Relaxed structures: In7P6As

The amount of S in In7P6As was varied, by putting it in place of one P atom (site 6 of 6) in cells of 42 and 14 atoms. In each cell the atoms and the lattice relaxed.

In7P6As (R3m), relaxed in SOGGA (VASP):
{"group": "R3m", "cell": {"a": 4.164, "c": 71.347}, "sites": [["As", "3a", 0, 0, 0.4641], ["In", "3a", 0, 0, 0.1441], ["In", "3a", 0, 0, 0.2857], ["In", "3a", 0, 0, 0.4274], ["In", "3a", 0, 0, 0.5718], ["In", "3a", 0, 0, 0.7135], ["In", "3a", 0, 0, 0.8579], ["In", "3a", 0, 0, 0.9996], ["P", "3a", 0, 0, 0.0352], ["P", "3a", 0, 0, 0.1796], ["P", "3a", 0, 0, 0.3213], ["P", "3a", 0, 0, 0.6074], ["P", "3a", 0, 0, 0.7491], ["P", "3a", 0, 0, 0.8935]]}

In7P6As (R3m), relaxed in r2SCAN+rVV10 (our DFT code):
{"group": "R3m", "cell": {"a": 4.182, "c": 71.68}, "sites": [["As", "3a", 0, 0, 0.4641], ["In", "3a", 0, 0, 0.144], ["In", "3a", 0, 0, 0.2857], ["In", "3a", 0, 0, 0.4275], ["In", "3a", 0, 0, 0.5718], ["In", "3a", 0, 0, 0.7136], ["In", "3a", 0, 0, 0.8579], ["In", "3a", 0, 0, 0.9996], ["P", "3a", 0, 0, 0.0352], ["P", "3a", 0, 0, 0.1795], ["P", "3a", 0, 0, 0.3213], ["P", "3a", 0, 0, 0.6074], ["P", "3a", 0, 0, 0.7491], ["P", "3a", 0, 0, 0.8934]]}

In7P6As (R3m), relaxed in HSE06 (VASP):
{"group": "R3m", "cell": {"a": 4.191, "c": 71.898}, "sites": [["As", "3a", 0, 0, 0.4641], ["In", "3a", 0, 0, 0.144], ["In", "3a", 0, 0, 0.2857], ["In", "3a", 0, 0, 0.4275], ["In", "3a", 0, 0, 0.5718], ["In", "3a", 0, 0, 0.7135], ["In", "3a", 0, 0, 0.8579], ["In", "3a", 0, 0, 0.9996], ["P", "3a", 0, 0, 0.0352], ["P", "3a", 0, 0, 0.1795], ["P", "3a", 0, 0, 0.3213], ["P", "3a", 0, 0, 0.6074], ["P", "3a", 0, 0, 0.7491], ["P", "3a", 0, 0, 0.8934]]}

S substituting for P (site 6 of 6) in In7P6As (R3m), 5.56% S, relaxed in r2SCAN (our DFT code):
42
Lattice="6.3129 -3.6448 0.006 6.3214 3.6595 0.003 -2.0871 1.205 23.9743" pbc="T T T"
In 6.319 -3.579 0.007
In 4.157 -0.033 0.003
In 8.495 -0.032 0.007
P 4.21 -2.428 0.895
P 2.106 1.218 0.892
S 6.326 1.22 0.867
In 4.214 -2.433 3.465
In 2.112 1.217 3.461
In 6.328 1.219 3.515
P 2.112 -1.213 4.265
P 6.318 -1.218 4.268
P 4.215 2.439 4.261
In 2.113 -1.22 6.843
In 6.324 -1.215 6.847
In 4.224 2.434 6.84
P 4.218 0.003 7.662
P 8.428 0.007 7.665
P 6.326 3.655 7.662
In 4.222 0.001 10.231
In 8.433 0.004 10.233
In 6.33 3.653 10.231
P 4.215 -2.433 11.06
P 2.113 1.216 11.057
P 6.326 1.22 11.063
In 4.218 -2.435 13.62
In 2.116 1.215 13.617
In 6.328 1.219 13.622
As 2.111 -1.218 14.564
As 6.322 -1.215 14.567
As 4.219 2.437 14.562
In 2.115 -1.221 17.199
In 6.326 -1.217 17.202
In 4.225 2.434 17.2
P 0.009 -0.004 18.039
P 4.219 -0.001 18.042
P 8.429 0.006 18.047
In 0.022 -0.003 20.594
In 4.225 -0.012 20.597
In 8.428 0.007 20.601
P 2.127 1.219 21.438
P 6.32 1.224 21.443
P 10.541 1.212 21.444

S substituting for P (site 6 of 6) in In7P6As (R3m), 5.56% S, relaxed in PBEsol (our DFT code):
42
Lattice="6.2821 -3.627 0.0072 6.2915 3.6433 0.0036 -2.0735 1.1971 23.8563" pbc="T T T"
In 6.288 -3.565 0.008
In 4.14 -0.03 0.004
In 8.451 -0.029 0.008
P 4.189 -2.416 0.895
P 2.096 1.213 0.891
S 6.295 1.216 0.862
In 2.102 1.211 3.447
In 4.193 -2.421 3.451
In 6.298 1.215 3.495
P 2.102 -1.207 4.245
P 6.287 -1.211 4.249
P 4.194 2.429 4.24
In 6.295 -1.207 6.814
In 4.206 2.422 6.807
In 8.394 2.428 6.814
P 4.197 0.003 7.623
P 8.388 0.007 7.627
P 6.297 3.639 7.623
In 4.203 0 10.179
In 8.394 0.004 10.182
In 6.302 3.636 10.179
P 4.195 -2.422 11.004
P 2.104 1.21 11
P 6.298 1.214 11.005
In 4.2 -2.425 13.55
In 2.109 1.208 13.546
In 6.3 1.213 13.551
As 2.103 -1.213 14.494
As 6.293 -1.209 14.498
As 4.202 2.425 14.494
In 2.108 -1.217 17.118
In 6.299 -1.212 17.122
In 4.208 2.421 17.121
P 0.012 -0.005 17.953
P 4.202 -0.002 17.956
P 8.391 0.006 17.962
In 0.026 -0.005 20.496
In 4.209 -0.015 20.499
In 8.39 0.007 20.504
P 2.121 1.213 21.331
P 6.291 1.218 21.338
P 10.493 1.205 21.338

S substituting for P (site 6 of 6) in In7P6As (R3m), 5.56% S, relaxed in SOGGA (VASP):
42
Lattice="6.2611 -3.6149 0.0063 6.2698 3.6299 0.0032 -2.0689 1.1945 23.7638" pbc="T T T"
In 6.267 -3.553 0.009
In 4.126 -0.031 0.006
In 8.424 -0.03 0.01
P 4.176 -2.408 0.89
P 2.089 1.208 0.887
S 6.274 1.211 0.858
In 4.179 -2.413 3.436
In 2.095 1.207 3.432
In 6.276 1.209 3.478
P 2.094 -1.204 4.228
P 6.267 -1.207 4.231
P 4.181 2.419 4.223
In 6.273 -1.203 6.786
In 4.191 2.413 6.779
In 8.364 2.419 6.786
P 4.183 0.002 7.59
P 8.36 0.007 7.593
P 6.275 3.626 7.59
In 4.188 0 10.137
In 8.364 0.004 10.14
In 6.279 3.623 10.137
P 4.181 -2.413 10.957
P 2.096 1.206 10.954
P 6.275 1.21 10.958
In 4.184 -2.416 13.493
In 2.1 1.205 13.49
In 6.276 1.21 13.495
As 2.094 -1.208 14.439
As 6.27 -1.204 14.442
As 4.185 2.417 14.438
In 2.098 -1.211 17.056
In 6.275 -1.207 17.059
In 4.191 2.413 17.058
P 0.009 -0.004 17.885
P 4.185 -0.001 17.889
P 8.36 0.006 17.893
In 0.024 -0.003 20.42
In 4.192 -0.014 20.423
In 8.358 0.007 20.427
P 2.112 1.21 21.25
P 6.268 1.215 21.256
P 10.455 1.201 21.256

S substituting for P (site 6 of 6) in In7P6As (R3m), 5.56% S, relaxed in r2SCAN+rVV10 (our DFT code):
42
Lattice="6.2901 -3.6316 0.0056 6.2981 3.6454 0.0028 -2.0807 1.2013 23.875" pbc="T T T"
In 6.296 -3.567 0.009
In 4.143 -0.032 0.006
In 8.463 -0.032 0.009
P 4.195 -2.42 0.891
P 2.099 1.213 0.889
S 6.303 1.215 0.862
In 4.198 -2.424 3.45
In 2.104 1.212 3.447
In 6.304 1.215 3.496
P 2.104 -1.209 4.247
P 6.295 -1.212 4.249
P 4.2 2.43 4.242
In 6.301 -1.21 6.818
In 4.208 2.425 6.811
In 8.402 2.43 6.818
P 4.202 0.003 7.629
P 8.397 0.006 7.631
P 6.303 3.641 7.629
In 4.206 0.001 10.187
In 8.401 0.004 10.19
In 6.306 3.639 10.187
P 4.199 -2.424 11.013
P 2.105 1.212 11.01
P 6.303 1.215 11.015
In 4.201 -2.426 13.563
In 2.108 1.211 13.56
In 6.304 1.215 13.565
As 2.103 -1.213 14.504
As 6.298 -1.21 14.507
As 4.203 2.428 14.502
In 2.107 -1.216 17.128
In 6.302 -1.212 17.131
In 4.208 2.425 17.129
P 0.008 -0.003 17.964
P 4.203 0 17.967
P 8.397 0.006 17.972
In 0.021 -0.002 20.51
In 4.209 -0.012 20.513
In 8.395 0.007 20.517
P 2.119 1.215 21.349
P 6.295 1.22 21.355
P 10.501 1.207 21.355

S substituting for P (site 6 of 6) in In7P6As (R3m), 5.56% S, relaxed in HSE06 (VASP):
42
Lattice="6.3149 -3.6459 -0.0003 6.315 3.6461 -0.0002 -2.1058 1.2158 23.9604" pbc="T T T"
P 2.106 1.216 0.891
S 6.316 1.215 0.871
P 10.525 1.214 0.891
In 4.211 -2.431 3.456
In 2.106 1.215 3.456
In 6.315 1.215 3.517
P 2.11 -1.213 4.263
P 6.316 -1.221 4.263
P 4.206 2.433 4.264
In 6.316 -1.215 6.843
In 4.212 2.43 6.844
In 8.42 2.43 6.843
P 0.001 0 7.657
P 4.21 -0.001 7.657
P 8.421 -0.001 7.657
In 0 0.001 10.224
In 4.209 0 10.224
In 8.419 0 10.224
P 4.209 -2.431 11.051
P 2.105 1.216 11.051
P 6.314 1.216 11.05
In 4.209 -2.43 13.608
In 2.104 1.216 13.609
In 6.313 1.217 13.608
As 2.104 -1.215 14.55
As 6.314 -1.214 14.55
As 4.209 2.431 14.553
In 2.104 -1.214 17.185
In 6.314 -1.214 17.185
In 4.209 2.431 17.19
P 0 0.002 18.021
P 4.209 -0.001 18.021
P 8.417 0.002 18.021
In 0.007 0.006 20.574
In 4.208 -0.009 20.574
In 8.41 0.006 20.573
P 2.115 1.223 21.417
P 6.302 1.223 21.416
P 10.523 1.203 21.417
In 4.211 -2.362 23.953
In 2.046 1.18 23.953
In 6.374 1.181 23.952

S substituting for P (site 6 of 6) in In7P6As (R3m), 16.7% S, relaxed in r2SCAN (our DFT code):
14
Lattice="-4.2365 0 0 2.1182 -3.6689 0 2.1182 1.223 24.061" pbc="T T T"
S 0 -2.446 0.949
In 0 -2.446 3.553
P -2.118 -1.223 4.3
In -2.118 -1.223 6.897
P 0 0 7.697
In 0 0 10.274
P 0 -2.446 11.088
In 0 -2.446 13.656
As 2.118 -1.223 14.584
In 2.118 -1.223 17.228
P 0 0 18.059
In 0 0 20.621
P 0 -2.446 21.48
In -2.118 1.223 24.055

S substituting for P (site 6 of 6) in In7P6As (R3m), 16.7% S, relaxed in PBEsol (our DFT code):
14
Lattice="-4.2155 0 0 2.1077 -3.6507 0 2.1077 1.2169 23.9327" pbc="T T T"
S 0 -2.434 0.934
In 0 -2.434 3.53
P -2.108 -1.217 4.276
In -2.108 -1.217 6.858
P 0 0 7.654
In 0 0 10.218
P 0 -2.434 11.026
In 0 -2.434 13.58
As 2.108 -1.217 14.511
In 2.108 -1.217 17.144
P 0 0 17.97
In 0 0 20.519
P 0 -2.434 21.369
In 0 -2.434 23.925

S substituting for P (site 6 of 6) in In7P6As (R3m), 16.7% S, relaxed in SOGGA (VASP):
14
Lattice="-4.2024 0 0 2.1012 -3.6394 0 2.1012 1.2131 23.8072" pbc="T T T"
In 0 0 0.003
S 0 -2.426 0.922
In 0 -2.426 3.505
P -2.101 -1.213 4.243
In -2.101 -1.213 6.816
P 0 0 7.604
In 0 0 10.159
P 0 -2.426 10.963
In 0 -2.426 13.507
As 2.101 -1.213 14.438
In 2.101 -1.213 17.063
P 0 0 17.883
In 0 0 20.423
P 0 -2.426 21.266

S substituting for P (site 6 of 6) in In7P6As (R3m), 16.7% S, relaxed in r2SCAN+rVV10 (our DFT code):
14
Lattice="-4.222 0 0 2.111 -3.6563 0 2.111 1.2188 23.9242" pbc="T T T"
In 0 0 0.005
S 0 -2.438 0.933
In 0 -2.438 3.525
P -2.111 -1.219 4.265
In -2.111 -1.219 6.852
P 0 0 7.645
In 0 0 10.213
P 0 -2.438 11.021
In 0 -2.438 13.579
As 2.111 -1.219 14.504
In 2.111 -1.219 17.137
P 0 0 17.963
In 0 0 20.516
P 0 -2.438 21.368

S substituting for P (site 6 of 6) in In7P6As (R3m), 16.7% S, relaxed in HSE06 (VASP):
14
Lattice="-4.2304 0 0 2.1152 -3.6637 0 2.1152 1.2212 24.0417" pbc="T T T"
S 0 -2.442 0.943
In 0 -2.442 3.55
P -2.115 -1.221 4.296
In -2.115 -1.221 6.891
P 0 0 7.691
In 0 0 10.266
P 0 -2.442 11.08
In 0 -2.442 13.644
As 2.115 -1.221 14.572
In 2.115 -1.221 17.215
P 0 0 18.046
In 0 0 20.605
P 0 -2.442 21.465
In -2.115 1.221 24.037
